Rb2SnSe2O8 (R-3m)

Rb2SnSe2O8 was modelled from Rb2PbSe2O8 (R-3m) by replacing Pb by Sn.

How was it computed?
Structure relaxed by HSE06 in the program VASP. Also run on that structure: G0W0@HSE06 (VASP). Relaxed separately: r2SCAN (VASP).

Computing times, on virtual CPUs of a shared Intel Xeon server
Method | k-points | One run
HSE06 (VASP) | 2×2×2 | 7.4 min on 2 CPUs
r2SCAN (VASP) | 5×5×5 | 6.8 min on 1 CPU
OFR2 (VASP) | 5×5×5 | 4.1 min on 1 CPU
revTPSS (VASP) | 5×5×5 | 5.5 min on 2 CPUs
DSH (VASP) | 3×3×3 | 4.4 min on 16 CPUs
G0W0@HSE06 (VASP) | 3×3×3 | 55 min on 16 CPUs
evGW0@r2SCAN (VASP) | 2×2×2 | 9.1 min on 16 CPUs
One run is the wall time to compute the 13-atom cell from scratch, at fixed geometry with those k-points, plus any analysis of its bands, orbitals and charges, which differs between methods. One run of DSH (VASP) leaves out the run for its permittivity. Semilocal runs correct the energies, forces and stresses of HSE06 (VASP) for a coarse k-mesh, and a single run's time leaves them out.

A machine-learned potential finds that this structure, once disturbed, distorts and gains at least 15 meV per atom. The G0W0@HSE06 gap is rough, as its basis and k-mesh aren't fully converged. The HSE06 k-mesh is coarse, which can put its gap about 0.1 eV off.

Where are the atoms?
The crystal is trigonal (R-3m). Its primitive cell in POSCAR format:
Rb2SnSe2O8
1.0
5.8114 0 0
-2.9057 -5.0328 0
0 3.3552 -7.3457
O Se Rb Sn
8 2 2 1
Direct
0.6785 0.3571 0.0356
0.3215 0.6429 0.9644
0.73 0.9955 0.2611
0.27 0.0045 0.7389
0.2656 0.5312 0.2611
0.7344 0.4688 0.7389
0.2656 0.9955 0.2611
0.7344 0.0045 0.7389
0.6048 0.2096 0.8144
0.3952 0.7904 0.1856
0.8012 0.6025 0.4037
0.1988 0.3975 0.5963
0 0 0

What does the calculation predict?
Property | Method and value
Band gap (eV) | HSE06 gives 4.44, G0W0@HSE06 gives 5.83, r2SCAN gives 3.43
Formation energy (eV/atom) | HSE06 gives −1.179, r2SCAN gives −1.285
Volume per atom (Å³) | HSE06 gives 16.53, r2SCAN gives 16.15
Bulk modulus (GPa) | HSE06 gives 37, r2SCAN gives 44

In HSE06 the gap is indirect. The self-consistent evGW0@r2SCAN in the program VASP gives a band gap of 5.75 eV.

What is known of its stability?
At 0 K, PBEsol in the program VASP finds it unstable, with imaginary vibration at the zone centre (down to 30i cm⁻¹).